Relaxed structures: InGa2NAs2

Shear strain was applied to InGa2NAs2 between [100] and [001]. The strain is the decrease of the right angle between them, in hundredths of a radian. Indices refer to the conventional cell of the ordered crystal (Imm2). Only the atoms relaxed in the strained cells.

InGa2NAs2 (Imm2), relaxed in r2SCAN+SOC:
{"group": "Imm2", "cell": {"a": 3.807, "b": 3.893, "c": 16.187}, "sites": [["As", "2b", 0, 0.5, 0.0831], ["As", "2b", 0, 0.5, 0.4045], ["Ga", "2a", 0, 0, 0.3164], ["Ga", "2a", 0, 0, 0.9959], ["In", "2a", 0, 0, 0.6907], ["N", "2b", 0, 0.5, 0.7594]]}

InGa2NAs2 (Imm2), +1.12% shear strain between [100] and [001], relaxed in r2SCAN:
{"group": "Cm", "cell": {"a": 16.59, "b": 3.894, "c": 3.807, "beta": 102.62}, "sites": [["As", "2a", 0.0955, 0, 0.5963], ["As", "2a", 0.417, 0, 0.913], ["Ga", "2a", 0.0041, 0, 0.0079], ["Ga", "2a", 0.1835, 0.5, 0.6842], ["In", "2a", 0.3092, 0, 0.3082], ["N", "2a", 0.2406, 0.5, 0.2404]]}

InGa2NAs2 (Imm2), +1.12% shear strain between [100] and [001], relaxed in PBEsol:
{"group": "Cm", "cell": {"a": 16.597, "b": 3.888, "c": 3.788, "beta": 102.55}, "sites": [["As", "2a", 0.0957, 0, 0.5968], ["As", "2a", 0.4169, 0, 0.9122], ["Ga", "2a", 0.004, 0, 0.0084], ["Ga", "2a", 0.1841, 0.5, 0.6853], ["In", "2a", 0.3086, 0, 0.3071], ["N", "2a", 0.2406, 0.5, 0.2403]]}

InGa2NAs2 (Imm2), +1.12% shear strain between [100] and [001], relaxed in r2SCAN+SOC:
{"group": "Cm", "cell": {"a": 16.587, "b": 3.893, "c": 3.807, "beta": 102.63}, "sites": [["As", "2a", 0.0955, 0, 0.5961], ["As", "2a", 0.4169, 0, 0.9131], ["Ga", "2a", 0.0041, 0, 0.0077], ["Ga", "2a", 0.1836, 0.5, 0.6843], ["In", "2a", 0.3093, 0, 0.3084], ["N", "2a", 0.2406, 0.5, 0.2404]]}

InGa2NAs2 (Imm2), +1.12% shear strain between [100] and [001], relaxed in HSE06:
{"group": "Cm", "cell": {"a": 16.593, "b": 3.897, "c": 3.809, "beta": 102.63}, "sites": [["As", "2a", 0.0956, 0, 0.5964], ["As", "2a", 0.4164, 0, 0.9123], ["Ga", "2a", 0.0039, 0, 0.0077], ["Ga", "2a", 0.184, 0.5, 0.6848], ["In", "2a", 0.3091, 0, 0.308], ["N", "2a", 0.2411, 0.5, 0.2409]]}

InGa2NAs2 (Imm2), +2.25% shear strain between [100] and [001], relaxed in r2SCAN:
{"group": "Cm", "cell": {"a": 16.549, "b": 3.894, "c": 3.807, "beta": 102.01}, "sites": [["As", "2a", 0.0955, 0, 0.597], ["As", "2a", 0.417, 0, 0.9092], ["Ga", "2a", 0.0041, 0, 0.0116], ["Ga", "2a", 0.1835, 0.5, 0.6849], ["In", "2a", 0.3092, 0, 0.3072], ["N", "2a", 0.2406, 0.5, 0.2401]]}

InGa2NAs2 (Imm2), +2.25% shear strain between [100] and [001], relaxed in PBEsol:
{"group": "Cm", "cell": {"a": 16.556, "b": 3.888, "c": 3.789, "beta": 101.94}, "sites": [["As", "2a", 0.0957, 0, 0.5975], ["As", "2a", 0.4169, 0, 0.9078], ["Ga", "2a", 0.004, 0, 0.0123], ["Ga", "2a", 0.1841, 0.5, 0.6865], ["In", "2a", 0.3086, 0, 0.3058], ["N", "2a", 0.2406, 0.5, 0.2401]]}

InGa2NAs2 (Imm2), +2.25% shear strain between [100] and [001], relaxed in r2SCAN+SOC:
{"group": "Cm", "cell": {"a": 16.545, "b": 3.893, "c": 3.807, "beta": 102.01}, "sites": [["As", "2a", 0.0955, 0, 0.5968], ["As", "2a", 0.417, 0, 0.9092], ["Ga", "2a", 0.0041, 0, 0.0113], ["Ga", "2a", 0.1836, 0.5, 0.685], ["In", "2a", 0.3092, 0, 0.3074], ["N", "2a", 0.2407, 0.5, 0.2402]]}

InGa2NAs2 (Imm2), +2.25% shear strain between [100] and [001], relaxed in HSE06:
{"group": "Cm", "cell": {"a": 16.552, "b": 3.897, "c": 3.809, "beta": 102.01}, "sites": [["As", "2a", 0.0956, 0, 0.5971], ["As", "2a", 0.4164, 0, 0.9083], ["Ga", "2a", 0.0039, 0, 0.0114], ["Ga", "2a", 0.184, 0.5, 0.6856], ["In", "2a", 0.3091, 0, 0.3069], ["N", "2a", 0.2411, 0.5, 0.2408]]}

InGa2NAs2 (Imm2), +3.38% shear strain between [100] and [001], relaxed in r2SCAN:
{"group": "Cm", "cell": {"a": 16.508, "b": 3.894, "c": 3.807, "beta": 101.39}, "sites": [["As", "2a", 0.0955, 0, 0.5977], ["As", "2a", 0.4171, 0, 0.9053], ["Ga", "2a", 0.004, 0, 0.0152], ["Ga", "2a", 0.1835, 0.5, 0.6857], ["In", "2a", 0.3092, 0, 0.3062], ["N", "2a", 0.2406, 0.5, 0.2398]]}

InGa2NAs2 (Imm2), +3.38% shear strain between [100] and [001], relaxed in PBEsol:
{"group": "Cm", "cell": {"a": 16.515, "b": 3.888, "c": 3.789, "beta": 101.32}, "sites": [["As", "2a", 0.0957, 0, 0.599], ["As", "2a", 0.4171, 0, 0.903], ["Ga", "2a", 0.0039, 0, 0.0169], ["Ga", "2a", 0.1841, 0.5, 0.6876], ["In", "2a", 0.3086, 0, 0.304], ["N", "2a", 0.2406, 0.5, 0.2396]]}

InGa2NAs2 (Imm2), +3.38% shear strain between [100] and [001], relaxed in r2SCAN+SOC:
{"group": "Cm", "cell": {"a": 16.505, "b": 3.893, "c": 3.807, "beta": 101.39}, "sites": [["As", "2a", 0.0955, 0, 0.5975], ["As", "2a", 0.4171, 0, 0.9055], ["Ga", "2a", 0.004, 0, 0.0149], ["Ga", "2a", 0.1835, 0.5, 0.6857], ["In", "2a", 0.3092, 0, 0.3065], ["N", "2a", 0.2407, 0.5, 0.24]]}

InGa2NAs2 (Imm2), +3.38% shear strain between [100] and [001], relaxed in HSE06:
{"group": "Cm", "cell": {"a": 16.511, "b": 3.897, "c": 3.81, "beta": 101.4}, "sites": [["As", "2a", 0.0956, 0, 0.598], ["As", "2a", 0.4165, 0, 0.9042], ["Ga", "2a", 0.0038, 0, 0.0153], ["Ga", "2a", 0.184, 0.5, 0.6863], ["In", "2a", 0.3091, 0, 0.3056], ["N", "2a", 0.2411, 0.5, 0.2405]]}
